Relaxed structures: TiTaRuCo3

Superlattices of TiTaRuCo3 and TiTaRuNi3 were built with (0001) interfaces. Each has n planes of Co and then n of Ni, and n was varied. Indices refer to the conventional cell of the ordered crystal (R3m). On the cubic axes of the simpler crystal in which Co and Ru aren't told apart, (0001) is of the type {111}. Each stands free: its atoms and lattice relaxed, so the two kinds of layer share one in-plane lattice. The two pure crystals are given unstrained, in the same structure.

TiTaRuCo3 (R3m), unstable to distortion according to a learned potential, relaxed in r2SCAN:
{"group": "R3m", "cell": {"a": 4.728, "c": 11.982}, "sites": [["Co", "9b", 0.0008, 0.5004, 0.8761], ["Ru", "3a", 0, 0, 0.3753], ["Ta", "3a", 0, 0, 0.7511], ["Ti", "3a", 0, 0, 0.9954]]}

TiTaRuCo3 (R3m), unstable to distortion according to a learned potential, relaxed in HSE06:
{"group": "R3m", "cell": {"a": 4.707, "c": 11.968}, "sites": [["Co", "9b", 0.1674, 0.3348, 0.457], ["Ru", "3a", 0, 0, 0.624], ["Ta", "3a", 0, 0, 0.2473], ["Ti", "3a", 0, 0, 0.0078]]}

TiTaRuCo3 (R3m), unstable to distortion according to a learned potential, relaxed in HSEsol:
{"group": "R3m", "cell": {"a": 4.673, "c": 11.85}, "sites": [["Co", "9b", 0.1674, 0.3348, 0.4569], ["Ru", "3a", 0, 0, 0.6241], ["Ta", "3a", 0, 0, 0.2478], ["Ti", "3a", 0, 0, 0.0073]]}

Ti2Ta2Ru2Co3Ni3 (R3m), 1 + 1 superlattice, unstable to distortion according to a learned potential, relaxed in PBEsol:
{"group": "R3m", "cell": {"a": 4.704, "c": 24.134}, "sites": [["Co", "9b", 0.0011, 0.5006, 0.562], ["Ni", "9b", 0.1669, 0.3338, 0.3951], ["Ru", "3a", 0, 0, 0.3118], ["Ru", "3a", 0, 0, 0.8128], ["Ta", "3a", 0, 0, 0.1276], ["Ta", "3a", 0, 0, 0.6218], ["Ti", "3a", 0, 0, 0.0018], ["Ti", "3a", 0, 0, 0.5031]]}

Ti2Ta2Ru2Co3Ni3 (R3m), 1 + 1 superlattice, unstable to distortion according to a learned potential, relaxed in HSE06:
{"group": "R3m", "cell": {"a": 4.686, "c": 24.573}, "sites": [["Co", "9b", 0.0054, 0.5027, 0.5614], ["Ni", "9b", 0.1677, 0.3355, 0.3939], ["Ru", "3a", 0, 0, 0.3106], ["Ru", "3a", 0, 0, 0.8114], ["Ta", "3a", 0, 0, 0.1317], ["Ta", "3a", 0, 0, 0.6187], ["Ti", "3a", 0, 0, 0.0064], ["Ti", "3a", 0, 0, 0.5055]]}

Ti2Ta2Ru2Co3Ni3 (R3m), 1 + 1 superlattice, unstable to distortion according to a learned potential, relaxed in HSEsol:
{"group": "R3m", "cell": {"a": 4.653, "c": 24.287}, "sites": [["Co", "9b", 0.1691, 0.3383, 0.7718], ["Ni", "9b", 0.002, 0.501, 0.9393], ["Ru", "3a", 0, 0, 0.1883], ["Ru", "3a", 0, 0, 0.6892], ["Ta", "3a", 0, 0, 0.3812], ["Ta", "3a", 0, 0, 0.8688], ["Ti", "3a", 0, 0, 0.4951], ["Ti", "3a", 0, 0, 0.994]]}

Ti2Ta2Ru2Co3Ni3 (R3m), 2 + 2 superlattice, unstable to distortion according to a learned potential, relaxed in r2SCAN:
{"group": "R3m", "cell": {"a": 4.716, "c": 48.624}, "sites": [["Co", "9b", 0.0018, 0.5009, 0.4685], ["Co", "9b", 0.1667, 0.3334, 0.0529], ["Ni", "9b", 0.0003, 0.5002, 0.9696], ["Ni", "9b", 0.1671, 0.3343, 0.5521], ["Ru", "3a", 0, 0, 0.0938], ["Ru", "3a", 0, 0, 0.3447], ["Ru", "3a", 0, 0, 0.594], ["Ru", "3a", 0, 0, 0.8431], ["Ta", "3a", 0, 0, 0.1858], ["Ta", "3a", 0, 0, 0.4372], ["Ta", "3a", 0, 0, 0.6896], ["Ta", "3a", 0, 0, 0.9389], ["Ti", "3a", 0, 0, 0.2467], ["Ti", "3a", 0, 0, 0.4972], ["Ti", "3a", 0, 0, 0.7496], ["Ti", "3a", 0, 0, 0]]}

Ti2Ta2Ru2Co3Ni3 (R3m), 2 + 2 superlattice, unstable to distortion according to a learned potential, relaxed in PBEsol:
{"group": "R3m", "cell": {"a": 4.7, "c": 48.354}, "sites": [["Co", "9b", 0.0016, 0.5008, 0.4685], ["Co", "9b", 0.1668, 0.3335, 0.0529], ["Ni", "9b", 0.0002, 0.5001, 0.9695], ["Ni", "9b", 0.167, 0.3341, 0.5521], ["Ru", "3a", 0, 0, 0.0938], ["Ru", "3a", 0, 0, 0.3447], ["Ru", "3a", 0, 0, 0.594], ["Ru", "3a", 0, 0, 0.8431], ["Ta", "3a", 0, 0, 0.1859], ["Ta", "3a", 0, 0, 0.4372], ["Ta", "3a", 0, 0, 0.6893], ["Ta", "3a", 0, 0, 0.9387], ["Ti", "3a", 0, 0, 0.0001], ["Ti", "3a", 0, 0, 0.2471], ["Ti", "3a", 0, 0, 0.4975], ["Ti", "3a", 0, 0, 0.7496]]}

TiTaRuNi3 (R3m), unstable to distortion according to a learned potential, relaxed in PBEsol:
{"group": "R3m", "cell": {"a": 4.687, "c": 12.264}, "sites": [["Ni", "9b", 0.0004, 0.5002, 0.1229], ["Ru", "3a", 0, 0, 0.6236], ["Ta", "3a", 0, 0, 0.2495], ["Ti", "3a", 0, 0, 0.0082]]}

TiTaRuNi3 (R3m), unstable to distortion according to a learned potential, relaxed in HSE06:
{"group": "R3m", "cell": {"a": 4.653, "c": 12.623}, "sites": [["Ni", "9b", 0.0012, 0.5006, 0.1189], ["Ru", "3a", 0, 0, 0.619], ["Ta", "3a", 0, 0, 0.2528], ["Ti", "3a", 0, 0, 0.0214]]}

TiTaRuNi3 (R3m), unstable to distortion according to a learned potential, relaxed in HSEsol:
{"group": "R3m", "cell": {"a": 4.617, "c": 12.505}, "sites": [["Ni", "9b", 0.1673, 0.3345, 0.2145], ["Ru", "3a", 0, 0, 0.381], ["Ta", "3a", 0, 0, 0.7469], ["Ti", "3a", 0, 0, 0.9786]]}
